Relaxed structures: Al2BP2As

In Al2BP2As, one P atom in 18 was replaced by Ge or Sb. All runs used one cell of 54 atoms, in which the atoms and the lattice relaxed.

Al2BP2As (I-4m2), relaxed in r2SCAN+SOC:
{"group": "I-4m2", "cell": {"a": 3.656, "c": 16.261}, "sites": [["Al", "4e", 0, 0, 0.3439], ["As", "2c", 0, 0.5, 0.25], ["B", "2a", 0, 0, 0], ["P", "4f", 0, 0.5, 0.5662]]}

Al2BP2As (I-4m2), relaxed in HSE12:
{"group": "I-4m2", "cell": {"a": 3.642, "c": 16.246}, "sites": [["Al", "4e", 0, 0, 0.3442], ["As", "2c", 0, 0.5, 0.25], ["B", "2a", 0, 0, 0], ["P", "4f", 0, 0.5, 0.5658]]}

Ge substituting for P in Al2BP2As (I-4m2), 1 in 18, relaxed in r2SCAN:
{"group": "Imm2", "cell": {"a": 10.918, "b": 11.005, "c": 16.347}, "sites": [["Al", "2a", 0, 0, 0.3439], ["Al", "2a", 0, 0, 0.6569], ["Al", "4c", 0.1665, 0.5, 0.1612], ["Al", "4c", 0.167, 0.5, 0.8443], ["Al", "4d", 0, 0.3325, 0.3454], ["Al", "4d", 0, 0.3336, 0.6563], ["Al", "8e", 0.1656, 0.1663, 0.1553], ["Al", "8e", 0.1674, 0.1665, 0.8441], ["As", "2b", 0, 0.5, 0.7501], ["As", "4c", 0.1666, 0, 0.2494], ["As", "4d", 0, 0.1669, 0.7499], ["As", "8e", 0.1661, 0.331, 0.2506], ["B", "2a", 0, 0, 0.0003], ["B", "4c", 0.1667, 0.5, 0.5], ["B", "4d", 0, 0.3267, 0.9981], ["B", "8e", 0.1674, 0.1669, 0.5001], ["Ge", "2b", 0, 0.5, 0.0617], ["P", "2b", 0, 0.5, 0.4341], ["P", "4c", 0.1671, 0, 0.9335], ["P", "4c", 0.1684, 0, 0.5663], ["P", "4d", 0, 0.1645, 0.0643], ["P", "4d", 0, 0.1658, 0.4345], ["P", "8e", 0.1667, 0.3333, 0.5662], ["P", "8e", 0.1676, 0.332, 0.9328]]}

Ge substituting for P in Al2BP2As (I-4m2), 1 in 18, relaxed in PBEsol:
{"group": "Imm2", "cell": {"a": 10.85, "b": 10.949, "c": 16.36}, "sites": [["Al", "2a", 0, 0, 0.3445], ["Al", "2a", 0, 0, 0.6563], ["Al", "4c", 0.1656, 0.5, 0.1605], ["Al", "4c", 0.1669, 0.5, 0.845], ["Al", "4d", 0, 0.3324, 0.3462], ["Al", "4d", 0, 0.3335, 0.6559], ["Al", "8e", 0.1655, 0.1663, 0.1548], ["Al", "8e", 0.1676, 0.1664, 0.8446], ["As", "2b", 0, 0.5, 0.7501], ["As", "4c", 0.1668, 0, 0.2494], ["As", "4d", 0, 0.1668, 0.7499], ["As", "8e", 0.1659, 0.3309, 0.2505], ["B", "2a", 0, 0, 0.0002], ["B", "4c", 0.1667, 0.5, 0.5001], ["B", "4d", 0, 0.3255, 0.9976], ["B", "8e", 0.1675, 0.1668, 0.5003], ["Ge", "2b", 0, 0.5, 0.0599], ["P", "2b", 0, 0.5, 0.4352], ["P", "4c", 0.1671, 0, 0.9346], ["P", "4c", 0.1688, 0, 0.5654], ["P", "4d", 0, 0.1642, 0.0631], ["P", "4d", 0, 0.1656, 0.4357], ["P", "8e", 0.1667, 0.3333, 0.5652], ["P", "8e", 0.1676, 0.3318, 0.9339]]}

Ge substituting for P in Al2BP2As (I-4m2), 1 in 18, relaxed in r2SCAN+SOC:
{"group": "Imm2", "cell": {"a": 10.919, "b": 11.003, "c": 16.346}, "sites": [["Al", "2a", 0, 0, 0.3439], ["Al", "2a", 0, 0, 0.6569], ["Al", "4c", 0.1666, 0.5, 0.1611], ["Al", "4c", 0.167, 0.5, 0.8443], ["Al", "4d", 0, 0.3326, 0.3454], ["Al", "4d", 0, 0.3335, 0.6563], ["Al", "8e", 0.1655, 0.1664, 0.1553], ["Al", "8e", 0.1674, 0.1666, 0.8441], ["As", "2b", 0, 0.5, 0.7501], ["As", "4c", 0.1666, 0, 0.2494], ["As", "4d", 0, 0.1668, 0.7499], ["As", "8e", 0.1662, 0.331, 0.2506], ["B", "2a", 0, 0, 0.0003], ["B", "4c", 0.1667, 0.5, 0.5], ["B", "4d", 0, 0.3267, 0.9981], ["B", "8e", 0.1674, 0.1669, 0.5001], ["Ge", "2b", 0, 0.5, 0.0617], ["P", "2b", 0, 0.5, 0.4341], ["P", "4c", 0.1671, 0, 0.9335], ["P", "4c", 0.1684, 0, 0.5663], ["P", "4d", 0, 0.1646, 0.0643], ["P", "4d", 0, 0.1658, 0.4345], ["P", "8e", 0.1667, 0.3333, 0.5662], ["P", "8e", 0.1676, 0.332, 0.9328]]}

Sb substituting for P in Al2BP2As (I-4m2), 1 in 18, relaxed in r2SCAN:
{"group": "Imm2", "cell": {"a": 11.018, "b": 11.034, "c": 16.321}, "sites": [["Al", "2a", 0, 0, 0.3437], ["Al", "2a", 0, 0, 0.6546], ["Al", "4c", 0.1659, 0.5, 0.8443], ["Al", "4c", 0.1836, 0.5, 0.1645], ["Al", "4d", 0, 0.3332, 0.6561], ["Al", "4d", 0, 0.3339, 0.3445], ["Al", "8e", 0.1665, 0.1666, 0.8436], ["Al", "8e", 0.1665, 0.1659, 0.1553], ["As", "2b", 0, 0.5, 0.7498], ["As", "4c", 0.1671, 0, 0.25], ["As", "4d", 0, 0.1657, 0.7492], ["As", "8e", 0.1673, 0.3295, 0.2516], ["B", "2a", 0, 0, 0.0003], ["B", "4c", 0.1668, 0.5, 0.4997], ["B", "4d", 0, 0.319, 0.9961], ["B", "8e", 0.1669, 0.1677, 0.4996], ["P", "2b", 0, 0.5, 0.4339], ["P", "4c", 0.1643, 0, 0.5652], ["P", "4c", 0.167, 0, 0.9331], ["P", "4d", 0, 0.162, 0.0648], ["P", "4d", 0, 0.1669, 0.4334], ["P", "8e", 0.1665, 0.3335, 0.5661], ["P", "8e", 0.1667, 0.331, 0.9325], ["Sb", "2b", 0, 0.5, 0.0706]]}

Sb substituting for P in Al2BP2As (I-4m2), 1 in 18, relaxed in PBEsol:
{"group": "Imm2", "cell": {"a": 10.955, "b": 10.978, "c": 16.328}, "sites": [["Al", "2a", 0, 0, 0.3441], ["Al", "2a", 0, 0, 0.6535], ["Al", "4c", 0.1657, 0.5, 0.8451], ["Al", "4c", 0.1849, 0.5, 0.1645], ["Al", "4d", 0, 0.3332, 0.6556], ["Al", "4d", 0, 0.334, 0.3452], ["Al", "8e", 0.1663, 0.1666, 0.8441], ["Al", "8e", 0.1664, 0.1657, 0.1547], ["As", "2b", 0, 0.5, 0.7497], ["As", "4c", 0.1673, 0, 0.2501], ["As", "4d", 0, 0.1654, 0.7489], ["As", "8e", 0.1672, 0.3289, 0.2516], ["B", "2a", 0, 0, 0], ["B", "4c", 0.1669, 0.5, 0.4998], ["B", "4d", 0, 0.3188, 0.9962], ["B", "8e", 0.1671, 0.1677, 0.4995], ["P", "2b", 0, 0.5, 0.4352], ["P", "4c", 0.1645, 0, 0.5637], ["P", "4c", 0.167, 0, 0.9342], ["P", "4d", 0, 0.1616, 0.0638], ["P", "4d", 0, 0.1668, 0.4344], ["P", "8e", 0.1665, 0.3309, 0.9337], ["P", "8e", 0.1665, 0.3335, 0.565], ["Sb", "2b", 0, 0.5, 0.0706]]}

Sb substituting for P in Al2BP2As (I-4m2), 1 in 18, relaxed in r2SCAN+SOC:
{"group": "Imm2", "cell": {"a": 11.018, "b": 11.032, "c": 16.321}, "sites": [["Al", "2b", 0, 0.5, 0.3437], ["Al", "2b", 0, 0.5, 0.6546], ["Al", "4c", 0.1659, 0, 0.8443], ["Al", "4c", 0.1836, 0, 0.1645], ["Al", "4d", 0, 0.1661, 0.3445], ["Al", "4d", 0, 0.1668, 0.6561], ["Al", "8e", 0.1664, 0.3341, 0.1553], ["Al", "8e", 0.1665, 0.3334, 0.8436], ["As", "2a", 0, 0, 0.7498], ["As", "4c", 0.167, 0.5, 0.25], ["As", "4d", 0, 0.3343, 0.7492], ["As", "8e", 0.1673, 0.1705, 0.2516], ["B", "2b", 0, 0.5, 0.0003], ["B", "4c", 0.1668, 0, 0.4997], ["B", "4d", 0, 0.181, 0.9961], ["B", "8e", 0.1669, 0.3323, 0.4996], ["P", "2a", 0, 0, 0.4339], ["P", "4c", 0.1643, 0.5, 0.5652], ["P", "4c", 0.167, 0.5, 0.9331], ["P", "4d", 0, 0.3331, 0.4334], ["P", "4d", 0, 0.338, 0.0648], ["P", "8e", 0.1665, 0.1665, 0.5661], ["P", "8e", 0.1667, 0.169, 0.9325], ["Sb", "2a", 0, 0, 0.0706]]}

Sb substituting for P in Al2BP2As (I-4m2), 1 in 18, relaxed in HSE12:
{"group": "Imm2", "cell": {"a": 10.972, "b": 10.991, "c": 16.306}, "sites": [["Al", "2b", 0, 0.5, 0.3439], ["Al", "2b", 0, 0.5, 0.6542], ["Al", "4c", 0.1659, 0, 0.8446], ["Al", "4c", 0.1837, 0, 0.1643], ["Al", "4d", 0, 0.1661, 0.3448], ["Al", "4d", 0, 0.1668, 0.6558], ["Al", "8e", 0.1664, 0.3334, 0.8439], ["Al", "8e", 0.1665, 0.3341, 0.155], ["As", "2a", 0, 0, 0.7498], ["As", "4c", 0.1671, 0.5, 0.25], ["As", "4d", 0, 0.3343, 0.7491], ["As", "8e", 0.1673, 0.1706, 0.2516], ["B", "2b", 0, 0.5, 0.0001], ["B", "4c", 0.1668, 0, 0.4998], ["B", "4d", 0, 0.1808, 0.9961], ["B", "8e", 0.1669, 0.3323, 0.4996], ["P", "2a", 0, 0, 0.4344], ["P", "4c", 0.1644, 0.5, 0.5647], ["P", "4c", 0.1669, 0.5, 0.9336], ["P", "4d", 0, 0.3331, 0.4338], ["P", "4d", 0, 0.338, 0.0645], ["P", "8e", 0.1665, 0.1665, 0.5657], ["P", "8e", 0.1666, 0.169, 0.933], ["Sb", "2a", 0, 0, 0.0702]]}
